Relaxed structures: Li2SnN2

Films of Li2SnN2 with (11-20) faces were cut to different thicknesses. Each has the bulk's composition, and bare surfaces. Indices refer to the conventional cell of the ordered crystal (P-3m1). The in-plane lattice was held at the bulk's, and all atoms relaxed.

The (11-20) surface of Li2SnN2 (P-3m1), 4.9 Å film, relaxed in PBEsol:
15
Lattice="5.4412 0 0 0 5.6407 0 0 0 16.2567" pbc="T T F"
Li 2.032 0.87 6.298
Li 3.409 4.771 6.298
N 4.218 1.101 6.536
N 1.224 4.54 6.536
Sn 0 2.82 6.629
Sn 0 0 8.128
N 1.286 1.789 8.128
Li 3.302 1.872 8.128
Li 2.139 3.769 8.128
N 4.156 3.852 8.128
Sn 0 2.82 9.627
N 4.218 1.101 9.721
N 1.224 4.54 9.721
Li 2.032 0.87 9.959
Li 3.409 4.771 9.959

The (11-20) surface of Li2SnN2 (P-3m1), 6.5 Å film, relaxed in PBEsol:
20
Lattice="5.4412 0 0 0 5.6407 0 0 0 17.8851" pbc="T T F"
Li 2.184 0.989 6.314
Li 3.257 4.652 6.314
N 4.187 1.115 6.539
N 1.254 4.526 6.539
Sn 0 2.82 6.713
Sn 0 0 7.894
N 1.282 1.777 8.065
N 4.159 3.864 8.065
Li 3.372 1.913 8.177
Li 2.069 3.728 8.177
Li 2.069 0.907 9.709
Li 3.372 4.734 9.709
N 4.159 1.043 9.82
N 1.282 4.597 9.82
Sn 0 2.82 9.991
Sn 0 0 11.172
N 1.254 1.705 11.346
N 4.187 3.935 11.346
Li 3.257 1.832 11.571
Li 2.184 3.809 11.571

The (11-20) surface of Li2SnN2 (P-3m1), 8.1 Å film, relaxed in PBEsol:
25
Lattice="5.4412 0 0 0 5.6407 0 0 0 19.5135" pbc="T T F"
Li 2.116 0.933 6.313
Li 3.325 4.707 6.313
N 4.198 1.09 6.553
N 1.243 4.551 6.553
Sn 0 2.82 6.666
Sn 0 0 8.026
N 1.275 1.828 8.103
N 4.166 3.813 8.103
Li 3.335 1.88 8.153
Li 2.106 3.761 8.153
Li 2.015 0.887 9.757
N 4.236 0.977 9.757
Sn 0 2.82 9.757
N 1.205 4.664 9.757
Li 3.427 4.754 9.757
N 1.275 1.828 11.41
Li 3.335 1.88 11.361
Li 2.106 3.761 11.361
N 4.166 3.813 11.41
Sn 0 0 11.487
Sn 0 2.82 12.848
N 4.198 1.09 12.96
N 1.243 4.551 12.96
Li 2.116 0.933 13.201
Li 3.325 4.707 13.201

The (11-20) surface of Li2SnN2 (P-3m1), 9.8 Å film, relaxed in PBEsol:
30
Lattice="5.4412 0 0 0 5.6407 0 0 0 21.1418" pbc="T T F"
Li 2.131 0.944 6.315
Li 3.31 4.696 6.315
N 4.194 1.091 6.554
N 1.247 4.549 6.554
Sn 0 2.82 6.68
Sn 0 0 7.995
N 1.273 1.824 8.098
N 4.168 3.816 8.098
Li 3.346 1.888 8.154
Li 2.095 3.752 8.154
Li 2.052 0.918 9.745
Li 3.389 4.723 9.745
N 4.212 0.965 9.763
Sn 0 2.82 9.818
N 1.23 4.675 9.763
Sn 0 0 11.323
N 1.23 1.855 11.379
Li 3.389 1.903 11.396
Li 2.052 3.738 11.396
N 4.212 3.786 11.379
Li 2.095 0.932 12.988
N 4.168 0.996 13.043
N 1.273 4.645 13.043
Li 3.346 4.709 12.988
Sn 0 2.82 13.147
Sn 0 0 14.461
N 1.247 1.729 14.588
N 4.194 3.912 14.588
Li 3.31 1.876 14.826
Li 2.131 3.765 14.826
